Relaxed structures: TaAl3

In TaAl3, every Ta atom was replaced by Ti or Nb. Each began in the structure of TaAl3, and the atoms and the lattice relaxed within its symmetry.

TiAl3 (I4/mmm), relaxed in rev-vdW-DF2 (CP2K):
{"group": "I4/mmm", "cell": {"a": 3.841, "c": 8.619}, "sites": [["Al", "2b", 0, 0, 0.5], ["Al", "4d", 0, 0.5, 0.25], ["Ti", "2a", 0, 0, 0]]}
